Relaxed structures: Mg3Cd2ZnS6

In Mg3Cd2ZnS6, one Zn atom in 4 was replaced by Al or Ga. All runs used one cell of 48 atoms, in which the atoms and the lattice relaxed.

Mg3Cd2ZnS6 (P3m1), relaxed in r2SCAN+D4:
{"group": "P3m1", "cell": {"a": 4.013, "c": 19.62}, "sites": [["Cd", "1a", 0, 0, 0.496], ["Cd", "1c", "2/3", "1/3", 0.6733], ["Mg", "1a", 0, 0, 0.1631], ["Mg", "1c", "2/3", "1/3", 0.3275], ["Mg", "1c", "2/3", "1/3", 0.9988], ["S", "1a", 0, 0, 0.0386], ["S", "1a", 0, 0, 0.3668], ["S", "1a", 0, 0, 0.7209], ["S", "1c", "2/3", "1/3", 0.203], ["S", "1c", "2/3", "1/3", 0.5444], ["S", "1c", "2/3", "1/3", 0.8739], ["Zn", "1a", 0, 0, 0.8397]]}

Al substituting for Zn in Mg3Cd2ZnS6 (P3m1), 1 in 4, spin-polarized, relaxed in r2SCAN:
{"group": "P3m1", "cell": {"a": 8.083, "c": 19.71}, "sites": [["Al", "1a", 0, 0, 0.1589], ["Cd", "1a", 0, 0, 0.5052], ["Cd", "1b", "1/3", "2/3", 0.3298], ["Cd", "3d", 0.336, 0.168, 0.3274], ["Cd", "3d", 0.5007, 0.0013, 0.5046], ["Mg", "1a", 0, 0, 0.8351], ["Mg", "1b", "1/3", "2/3", 0.6728], ["Mg", "1b", "1/3", "2/3", 0.9989], ["Mg", "3d", 0.3318, 0.1659, 0.9991], ["Mg", "3d", 0.3338, 0.1669, 0.6728], ["Mg", "3d", 0.5001, 0.0002, 0.8363], ["S", "1a", 0, 0, 0.2743], ["S", "1a", 0, 0, 0.635], ["S", "1a", 0, 0, 0.9601], ["S", "1b", "1/3", "2/3", 0.1239], ["S", "1b", "1/3", "2/3", 0.4578], ["S", "1b", "1/3", "2/3", 0.7982], ["S", "3d", 0.0016, 0.5008, 0.2786], ["S", "3d", 0.3228, 0.1614, 0.1256], ["S", "3d", 0.3323, 0.1661, 0.4557], ["S", "3d", 0.3338, 0.1669, 0.7979], ["S", "3d", 0.5001, 0.0001, 0.6347], ["S", "3d", 0.5005, 0.001, 0.9615], ["Zn", "3d", 0.0077, 0.5038, 0.1612]]}

Al substituting for Zn in Mg3Cd2ZnS6 (P3m1), 1 in 4, spin-polarized, relaxed in PBEsol:
{"group": "P3m1", "cell": {"a": 8.053, "c": 19.552}, "sites": [["Al", "1a", 0, 0, 0.1594], ["Cd", "1a", 0, 0, 0.5039], ["Cd", "1b", "1/3", "2/3", 0.3296], ["Cd", "3d", 0.3362, 0.1681, 0.3274], ["Cd", "3d", 0.5006, 0.0012, 0.5035], ["Mg", "1a", 0, 0, 0.8351], ["Mg", "1b", "1/3", "2/3", 0.6715], ["Mg", "1b", "1/3", "2/3", 0.9998], ["Mg", "3d", 0.3323, 0.1662, 0.9999], ["Mg", "3d", 0.3336, 0.1668, 0.6716], ["Mg", "3d", 0.5001, 0.0001, 0.8359], ["S", "1a", 0, 0, 0.2764], ["S", "1a", 0, 0, 0.6333], ["S", "1a", 0, 0, 0.961], ["S", "1b", "1/3", "2/3", 0.1256], ["S", "1b", "1/3", "2/3", 0.4576], ["S", "1b", "1/3", "2/3", 0.7975], ["S", "3d", 0.0017, 0.5008, 0.2799], ["S", "3d", 0.3261, 0.1631, 0.1272], ["S", "3d", 0.3324, 0.1662, 0.4557], ["S", "3d", 0.3336, 0.1668, 0.7973], ["S", "3d", 0.5001, 0.0002, 0.6331], ["S", "3d", 0.5004, 0.0008, 0.9618], ["Zn", "3d", 0.0068, 0.5034, 0.1618]]}

Ga substituting for Zn in Mg3Cd2ZnS6 (P3m1), 1 in 4, spin-polarized, relaxed in r2SCAN:
{"group": "P3m1", "cell": {"a": 8.097, "c": 19.646}, "sites": [["Cd", "1a", 0, 0, 0.504], ["Cd", "1b", "1/3", "2/3", 0.3282], ["Cd", "3d", 0.3344, 0.1672, 0.3269], ["Cd", "3d", 0.5004, 0.0008, 0.5041], ["Ga", "1a", 0, 0, 0.1561], ["Mg", "1a", 0, 0, 0.8375], ["Mg", "1b", "1/3", "2/3", 0.0007], ["Mg", "1b", "1/3", "2/3", 0.6719], ["Mg", "3d", 0.0005, 0.5003, 0.8359], ["Mg", "3d", 0.333, 0.1665, 0.6726], ["Mg", "3d", 0.3361, 0.168, 0.9998], ["S", "1a", 0, 0, 0.2782], ["S", "1a", 0, 0, 0.6338], ["S", "1a", 0, 0, 0.9628], ["S", "1b", "1/3", "2/3", 0.1263], ["S", "1b", "1/3", "2/3", 0.4572], ["S", "1b", "1/3", "2/3", 0.7967], ["S", "3d", 0.0011, 0.5006, 0.28], ["S", "3d", 0.0011, 0.5006, 0.9607], ["S", "3d", 0.3327, 0.1663, 0.7976], ["S", "3d", 0.3331, 0.1665, 0.4561], ["S", "3d", 0.3463, 0.1732, 0.1254], ["S", "3d", 0.5002, 0.0005, 0.6339], ["Zn", "3d", 0.0006, 0.5003, 0.1611]]}

Ga substituting for Zn in Mg3Cd2ZnS6 (P3m1), 1 in 4, spin-polarized, relaxed in PBEsol:
{"group": "P3m1", "cell": {"a": 8.06, "c": 19.518}, "sites": [["Cd", "1a", 0, 0, 0.503], ["Cd", "1b", "1/3", "2/3", 0.3284], ["Cd", "3d", 0.3348, 0.1674, 0.3272], ["Cd", "3d", 0.5004, 0.0007, 0.5033], ["Ga", "1a", 0, 0, 0.1571], ["Mg", "1a", 0, 0, 0.8374], ["Mg", "1b", "1/3", "2/3", 0.0013], ["Mg", "1b", "1/3", "2/3", 0.6707], ["Mg", "3d", 0.0005, 0.5003, 0.8355], ["Mg", "3d", 0.3329, 0.1664, 0.6715], ["Mg", "3d", 0.3362, 0.1681, 0.0003], ["S", "1a", 0, 0, 0.2798], ["S", "1a", 0, 0, 0.6323], ["S", "1a", 0, 0, 0.9633], ["S", "1b", "1/3", "2/3", 0.1276], ["S", "1b", "1/3", "2/3", 0.4571], ["S", "1b", "1/3", "2/3", 0.7962], ["S", "3d", 0.0011, 0.5006, 0.2808], ["S", "3d", 0.0012, 0.5006, 0.961], ["S", "3d", 0.3325, 0.1663, 0.7971], ["S", "3d", 0.3332, 0.1666, 0.4561], ["S", "3d", 0.3452, 0.1726, 0.1268], ["S", "3d", 0.5003, 0.0005, 0.6326], ["Zn", "3d", 0.0011, 0.5005, 0.1618]]}

Ga substituting for Zn in Mg3Cd2ZnS6 (P3m1), 1 in 4, spin-polarized, relaxed in r2SCAN+D4:
{"group": "P3m1", "cell": {"a": 8.066, "c": 19.578}, "sites": [["Cd", "1a", 0, 0, 0.5041], ["Cd", "1b", "1/3", "2/3", 0.3282], ["Cd", "3d", 0.3343, 0.1672, 0.3269], ["Cd", "3d", 0.5004, 0.0009, 0.5042], ["Ga", "1a", 0, 0, 0.1559], ["Mg", "1a", 0, 0, 0.8376], ["Mg", "1b", "1/3", "2/3", 0.0007], ["Mg", "1b", "1/3", "2/3", 0.6719], ["Mg", "3d", 0.0005, 0.5003, 0.8359], ["Mg", "3d", 0.333, 0.1665, 0.6726], ["Mg", "3d", 0.3361, 0.1681, 0.9998], ["S", "1a", 0, 0, 0.2781], ["S", "1a", 0, 0, 0.6338], ["S", "1a", 0, 0, 0.963], ["S", "1b", "1/3", "2/3", 0.1263], ["S", "1b", "1/3", "2/3", 0.4572], ["S", "1b", "1/3", "2/3", 0.7967], ["S", "3d", 0.0012, 0.5006, 0.2799], ["S", "3d", 0.0012, 0.5006, 0.9607], ["S", "3d", 0.3326, 0.1663, 0.7976], ["S", "3d", 0.3331, 0.1665, 0.456], ["S", "3d", 0.3464, 0.1732, 0.1255], ["S", "3d", 0.5003, 0.0005, 0.634], ["Zn", "3d", 0.0007, 0.5004, 0.161]]}
